Relaxed structures: Ga3P2As

In Ga3P2As, every Ga atom was replaced by Al or In. Each began in the structure of Ga3P2As, and the atoms and the lattice relaxed within its symmetry.

Ga3P2As (I-4m2), relaxed in PBEsol (VASP):
{"group": "I-4m2", "cell": {"a": 3.897, "c": 16.52}, "sites": [["As", "2d", 0, 0.5, 0.75], ["Ga", "2b", 0, 0, 0.5], ["Ga", "4e", 0, 0, 0.1625], ["P", "4f", 0, 0.5, 0.0813]]}

Al3P2As (I-4m2), relaxed in PBEsol (VASP):
{"group": "I-4m2", "cell": {"a": 3.918, "c": 16.61}, "sites": [["Al", "2b", 0, 0, 0.5], ["Al", "4e", 0, 0, 0.1626], ["As", "2d", 0, 0.5, 0.75], ["P", "4f", 0, 0.5, 0.0813]]}

In3P2As (I-4m2), relaxed in PBEsol (VASP):
{"group": "I-4m2", "cell": {"a": 4.208, "c": 17.835}, "sites": [["As", "2d", 0, 0.5, 0.75], ["In", "2b", 0, 0, 0.5], ["In", "4e", 0, 0, 0.1628], ["P", "4f", 0, 0.5, 0.0814]]}

Al3P2As (I-4m2), held on the lattice of Ga3P2As, relaxed in PBEsol (VASP):
{"group": "I-4m2", "cell": {"a": 3.897, "c": 16.52}, "sites": [["Al", "2b", 0, 0, 0.5], ["Al", "4e", 0, 0, 0.1626], ["As", "2d", 0, 0.5, 0.75], ["P", "4f", 0, 0.5, 0.0813]]}

Al3P2As (I-4m2), held on the lattice of Ga3P2As, relaxed in r2SCAN (VASP):
{"group": "I-4m2", "cell": {"a": 3.905, "c": 16.559}, "sites": [["Al", "2b", 0, 0, 0.5], ["Al", "4e", 0, 0, 0.1628], ["As", "2d", 0, 0.5, 0.75], ["P", "4f", 0, 0.5, 0.0814]]}
